Relaxed structures: ZrSnTe4

The amount of Bi in ZrSnTe4 was varied, by putting it in place of one Te atom (next to 3 Zr) in cells of 24 and 6 atoms. In each cell the atoms and the lattice relaxed.

Bi substituting for Te (next to 3 Zr) in ZrSnTe4 (P-3m1), 6.25% Bi, relaxed in PBE+D3(BJ) (VASP):
{"group": "P3m1", "cell": {"a": 8.001, "c": 12.849}, "sites": [["Bi", "1a", 0, 0, 0.3422], ["Sn", "1c", "2/3", "1/3", 0.9942], ["Sn", "3d", 0.1664, 0.3327, 0.0043], ["Te", "1a", 0, 0, 0.8635], ["Te", "1b", "1/3", "2/3", 0.1431], ["Te", "1b", "1/3", "2/3", 0.6356], ["Te", "3d", 0.0062, 0.5031, 0.8605], ["Te", "3d", 0.3314, 0.1657, 0.6362], ["Te", "3d", 0.3397, 0.1698, 0.1447], ["Te", "3d", 0.5005, 0.0011, 0.3619], ["Zr", "1c", "2/3", "1/3", 0.5], ["Zr", "3d", 0.1675, 0.335, 0.4996]]}

Bi substituting for Te (next to 3 Zr) in ZrSnTe4 (P-3m1), 25% Bi, relaxed in PBE+D3(BJ) (VASP):
6
Lattice="3.9665 0 0 -1.9832 3.4351 0 0 0 12.9564" pbc="T T T"
Sn 0 0 0.043
Te 0 2.29 1.938
Bi 1.983 1.145 4.449
Zr 0 0 6.524
Te 0 2.29 8.249
Te 1.983 1.145 11.187
